Monoclinic Pt2GeCO2 from first principles

The starting structure is that of PtGeSe (Pca2_1), with half of the Ge replaced by C and Se replaced by O in one ordered arrangement.

Method
The geometry is from PBEsol (GPAW, 800 eV cutoff) under symmetry constraints. Single-point runs followed with the hybrid HSE06@PBE (GPAW).

Computing times, on virtual CPUs of a shared server
Method | k-points | One run
PBEsol (GPAW) | 5×5×5 | 2.4 min on 6 CPUs
HSE06@PBE (GPAW) | 3×3×3 | 3.2 min on 4 CPUs
One run is the wall time to compute the 12-atom cell from scratch, at fixed geometry with those k-points, plus any analysis of its bands, orbitals and charges, which differs between methods.

The HSE06@PBE k-mesh misses a band edge, which was reached by a step of 0.42 eV along the PBEsol bands. Spin-orbit coupling is left out of the properties listed below, though the crystal holds Pt. The formation energy's elemental references include diamond-cubic C. In PBEsol, the conduction edge lies off the points of symmetry and was only roughly located, which at times puts the electron mass 10% or more off.

Properties
Property | Method and value
Band gap (eV) | PBEsol gives 0.59, HSE06@PBE gives 1.30
Formation energy (eV/atom) | PBEsol gives −0.410
Volume per atom (Å³) | PBEsol gives 12.58
Harmonic-mean electron mass (m_e) | PBEsol gives 0.398

In PBEsol the gap is indirect; the valence edge is mainly Pt d and O p. The machine-learned potential SevenNet-0 has no result, as it relaxes the parent to another structure.

Stability
At 0 K, PBEsol in the program VASP finds no imaginary vibration at the zone centre.

Structure
Monoclinic, Pc (No. 7), with a = 5.271 Å, b = 5.410 Å, c = 5.304 Å, β = 93.6°
C 2a (0.338, 0.171, 0.432)
O 2a (0.860, 0.132, 0.104), 2a (0.179, 0.678, 0.031)
Ge 2a (0.643, 0.663, 0.407)
Pt 2a (0.254, 0.184, 0.036), 2a (0.725, 0.237, 0.486)